Relaxed structures: BaMg4La

One point defect at a time was put into BaMg4La: Mg vacancy; La vacancy; La interstitial. The perfect cell has 24 atoms. Its lattice was held, and the atoms relaxed.

A neutral Mg vacancy in BaMg4La (F-43m), 24-atom cell, relaxed in PBEsol (VASP):
{"group": "R3m", "cell": {"a": 12.639, "c": 15.479}, "sites": [["Ba", "3a", 0, 0, 0.0029], ["Ba", "9b", 0.1704, 0.3408, 0.333], ["La", "3a", 0, 0, 0.2479], ["La", "9b", 0.1694, 0.3389, 0.5814], ["Mg", "9b", 0.0843, 0.1685, 0.7955], ["Mg", "9b", 0.1639, 0.0819, 0.4568], ["Mg", "9b", 0.1671, 0.3341, 0.9572], ["Mg", "18c", 0.0824, 0.4142, 0.7923]]}

A neutral La vacancy in BaMg4La (F-43m), 24-atom cell, relaxed in PBEsol (VASP):
{"group": "P-43m", "cell": {"a": 8.937}, "sites": [["Ba", "4e", 0.2418, 0.2418, 0.7582], ["La", "3c", 0, 0.5, 0.5], ["Mg", "4e", 0.3758, 0.3758, 0.3758], ["Mg", "12i", 0.132, 0.132, 0.3822]]}

A neutral La interstitial in BaMg4La (F-43m), 24-atom cell, relaxed in PBEsol (VASP):
25
Lattice="0 -8.9368 0 -8.9368 0 0 0 0 -8.9368" pbc="T T T"
Mg -5.636 -7.769 -7.934
Mg -7.818 -5.587 -7.933
Mg -0.903 -3.566 -7.403
Mg -3.614 -0.854 -7.397
La -2.26 -6.68 -6.784
La -6.725 -2.209 -6.784
Mg -3.614 -3.568 -6.17
Mg -0.9 -0.854 -6.17
Mg -7.819 -7.767 -5.635
Mg -5.639 -5.586 -5.635
Ba -4.667 -8.738 -4.325
Ba -8.795 -4.611 -4.326
La -2.268 -2.2 -3.72
Mg -1.167 -7.859 -3.486
Mg -3.353 -5.492 -3.487
Mg -5.547 -3.301 -3.486
Mg -7.914 -1.115 -3.487
La -6.73 -6.676 -2.316
Mg -3.353 -7.861 -1.146
Mg -1.167 -5.494 -1.145
Mg -7.912 -3.302 -1.145
Mg -5.545 -1.115 -1.146
La -2.261 -2.207 -0.917
Ba -8.792 -8.74 -0.307
Ba -4.665 -4.614 -0.307
